Relaxed structures: V2MoCr

In V2MoCr, one Mo atom in 8 was replaced by Mn, Nb or Hf. All runs used one cell of 32 atoms, in which the atoms and the lattice relaxed.

V2MoCr (Fm-3m), relaxed in PBEsol:
{"group": "Fm-3m", "cell": {"a": 5.924}, "sites": [["Cr", "4b", 0, 0, 0.5], ["Mo", "4a", 0, 0, 0], ["V", "8c", 0.25, 0.25, 0.25]]}

V2MoCr (Fm-3m), relaxed in HSE06:
{"group": "Fm-3m", "cell": {"a": 5.928}, "sites": [["Cr", "4b", 0, 0, 0.5], ["Mo", "4a", 0, 0, 0], ["V", "8c", 0.25, 0.25, 0.25]]}

V2MoCr (Fm-3m), relaxed in HSE03:
{"group": "Fm-3m", "cell": {"a": 5.932}, "sites": [["Cr", "4b", 0, 0, 0.5], ["Mo", "4a", 0, 0, 0], ["V", "8c", 0.25, 0.25, 0.25]]}

Mn substituting for Mo in V2MoCr (Fm-3m), 1 in 8, relaxed in r2SCAN:
{"group": "Fm-3m", "cell": {"a": 11.877}, "sites": [["Cr", "8c", 0.25, 0.25, 0.25], ["Cr", "24e", 0, 0, 0.2477], ["Mn", "4a", 0, 0, 0], ["Mo", "4b", 0, 0, 0.5], ["Mo", "24d", 0, 0.25, 0.25], ["V", "32f", 0.1224, 0.1224, 0.1224], ["V", "32f", 0.1256, 0.1256, 0.3744]]}

Mn substituting for Mo in V2MoCr (Fm-3m), 1 in 8, relaxed in PBEsol:
{"group": "Fm-3m", "cell": {"a": 11.801}, "sites": [["Cr", "8c", 0.25, 0.25, 0.25], ["Cr", "24e", 0, 0, 0.2476], ["Mn", "4a", 0, 0, 0], ["Mo", "4b", 0, 0, 0.5], ["Mo", "24d", 0, 0.25, 0.25], ["V", "32f", 0.1226, 0.1226, 0.1226], ["V", "32f", 0.1256, 0.1256, 0.3744]]}

Mn substituting for Mo in V2MoCr (Fm-3m), 1 in 8, relaxed in HSE06:
{"group": "Fm-3m", "cell": {"a": 11.809}, "sites": [["Cr", "8c", 0.25, 0.25, 0.25], ["Cr", "24e", 0, 0, 0.2481], ["Mn", "4a", 0, 0, 0], ["Mo", "4b", 0, 0, 0.5], ["Mo", "24d", 0, 0.25, 0.25], ["V", "32f", 0.122, 0.122, 0.122], ["V", "32f", 0.1259, 0.1259, 0.3741]]}

Nb substituting for Mo in V2MoCr (Fm-3m), 1 in 8, relaxed in r2SCAN:
{"group": "Fm-3m", "cell": {"a": 11.949}, "sites": [["Cr", "8c", 0.25, 0.25, 0.25], ["Cr", "24e", 0, 0, 0.2499], ["Mo", "4b", 0, 0, 0.5], ["Mo", "24d", 0, 0.25, 0.25], ["Nb", "4a", 0, 0, 0], ["V", "32f", 0.1245, 0.1245, 0.3755], ["V", "32f", 0.1268, 0.1268, 0.1268]]}

Nb substituting for Mo in V2MoCr (Fm-3m), 1 in 8, relaxed in PBEsol:
{"group": "Fm-3m", "cell": {"a": 11.869}, "sites": [["Cr", "8c", 0.25, 0.25, 0.25], ["Cr", "24e", 0, 0, 0.2502], ["Mo", "4b", 0, 0, 0.5], ["Mo", "24d", 0, 0.25, 0.25], ["Nb", "4a", 0, 0, 0], ["V", "32f", 0.1246, 0.1246, 0.3754], ["V", "32f", 0.1266, 0.1266, 0.1266]]}

Nb substituting for Mo in V2MoCr (Fm-3m), 1 in 8, relaxed in HSE06:
{"group": "Fm-3m", "cell": {"a": 11.879}, "sites": [["Cr", "8c", 0.25, 0.25, 0.25], ["Cr", "24e", 0, 0, 0.2494], ["Mo", "4b", 0, 0, 0.5], ["Mo", "24d", 0, 0.25, 0.25], ["Nb", "4a", 0, 0, 0], ["V", "32f", 0.1243, 0.1243, 0.3757], ["V", "32f", 0.1271, 0.1271, 0.1271]]}

Hf substituting for Mo in V2MoCr (Fm-3m), 1 in 8, relaxed in r2SCAN:
{"group": "Fm-3m", "cell": {"a": 11.977}, "sites": [["Cr", "8c", 0.25, 0.25, 0.25], ["Cr", "24e", 0, 0, 0.2494], ["Hf", "4a", 0, 0, 0], ["Mo", "4b", 0, 0, 0.5], ["Mo", "24d", 0, 0.25, 0.25], ["V", "32f", 0.124, 0.124, 0.376], ["V", "32f", 0.1288, 0.1288, 0.1288]]}

Hf substituting for Mo in V2MoCr (Fm-3m), 1 in 8, relaxed in PBEsol:
{"group": "Fm-3m", "cell": {"a": 11.895}, "sites": [["Cr", "8c", 0.25, 0.25, 0.25], ["Cr", "24e", 0, 0, 0.2498], ["Hf", "4a", 0, 0, 0], ["Mo", "4b", 0, 0, 0.5], ["Mo", "24d", 0, 0.25, 0.25], ["V", "32f", 0.1241, 0.1241, 0.3759], ["V", "32f", 0.1285, 0.1285, 0.1285]]}

Hf substituting for Mo in V2MoCr (Fm-3m), 1 in 8, relaxed in HSE06:
{"group": "Fm-3m", "cell": {"a": 11.91}, "sites": [["Cr", "8c", 0.25, 0.25, 0.25], ["Cr", "24e", 0, 0, 0.2494], ["Hf", "4a", 0, 0, 0], ["Mo", "4b", 0, 0, 0.5], ["Mo", "24d", 0, 0.25, 0.25], ["V", "32f", 0.1238, 0.1238, 0.3762], ["V", "32f", 0.1291, 0.1291, 0.1291]]}

Hf substituting for Mo in V2MoCr (Fm-3m), 1 in 8, relaxed in HSE03:
{"group": "Fm-3m", "cell": {"a": 11.918}, "sites": [["Cr", "8c", 0.25, 0.25, 0.25], ["Cr", "24e", 0, 0, 0.2495], ["Hf", "4a", 0, 0, 0], ["Mo", "4b", 0, 0, 0.5], ["Mo", "24d", 0, 0.25, 0.25], ["V", "32f", 0.1238, 0.1238, 0.3762], ["V", "32f", 0.1291, 0.1291, 0.1291]]}
